Relaxed structures: InAlN2

In InAlN2, every In atom was replaced by Sc, Ga or Y. Each began in the structure of InAlN2, and the atoms and the lattice relaxed within its symmetry.

InAlN2 (C2/m), unstable to distortion according to a learned potential, relaxed in r2SCAN (VASP):
{"group": "C2/m", "cell": {"a": 10.241, "b": 3.08, "c": 5.445, "beta": 100.01}, "sites": [["Al", "4i", 0.1277, 0, 0.8841], ["In", "4i", 0.1259, 0.5, 0.3715], ["N", "2b", 0, 0.5, 0], ["N", "2c", 0, 0, 0.5], ["N", "4i", 0.2406, 0.5, 0.7823]]}

ScAlN2 (C2/m), relaxed in r2SCAN (VASP):
{"group": "C2/m", "cell": {"a": 10.065, "b": 3.032, "c": 5.292, "beta": 99.58}, "sites": [["Al", "4i", 0.1281, 0, 0.8791], ["N", "2b", 0, 0.5, 0], ["N", "2c", 0, 0, 0.5], ["N", "4i", 0.2439, 0.5, 0.7716], ["Sc", "4i", 0.1248, 0.5, 0.3682]]}

GaAlN2 (C2/m), relaxed in r2SCAN (VASP):
{"group": "C2/m", "cell": {"a": 9.693, "b": 2.921, "c": 5.067, "beta": 100.0}, "sites": [["Al", "4i", 0.1239, 0, 0.8754], ["Ga", "4i", 0.1264, 0.5, 0.3745], ["N", "2b", 0, 0.5, 0], ["N", "2c", 0, 0, 0.5], ["N", "4i", 0.2469, 0.5, 0.7602]]}

YAlN2 (C2/m), unstable to distortion according to a learned potential, relaxed in r2SCAN (VASP):
{"group": "C2/m", "cell": {"a": 10.577, "b": 3.184, "c": 5.674, "beta": 99.57}, "sites": [["Al", "4i", 0.1361, 0, 0.8882], ["N", "2b", 0, 0.5, 0], ["N", "2c", 0, 0, 0.5], ["N", "4i", 0.2397, 0.5, 0.7875], ["Y", "4i", 0.1223, 0.5, 0.3609]]}

ScAlN2 (C2/m), held on the lattice of InAlN2, relaxed in r2SCAN (VASP):
{"group": "C2/m", "cell": {"a": 10.241, "b": 3.08, "c": 5.445, "beta": 100.01}, "sites": [["Al", "4i", 0.1309, 0, 0.8814], ["N", "2b", 0, 0.5, 0], ["N", "2c", 0, 0, 0.5], ["N", "4i", 0.2445, 0.5, 0.7727], ["Sc", "4i", 0.1227, 0.5, 0.3663]]}

ScAlN2 (C2/m), held on the lattice of InAlN2, relaxed in PBEsol (VASP):
{"group": "C2/m", "cell": {"a": 10.239, "b": 3.08, "c": 5.433, "beta": 100.06}, "sites": [["Al", "4i", 0.13, 0, 0.8797], ["N", "2b", 0, 0.5, 0], ["N", "2c", 0, 0, 0.5], ["N", "4i", 0.245, 0.5, 0.7707], ["Sc", "4i", 0.1231, 0.5, 0.3664]]}
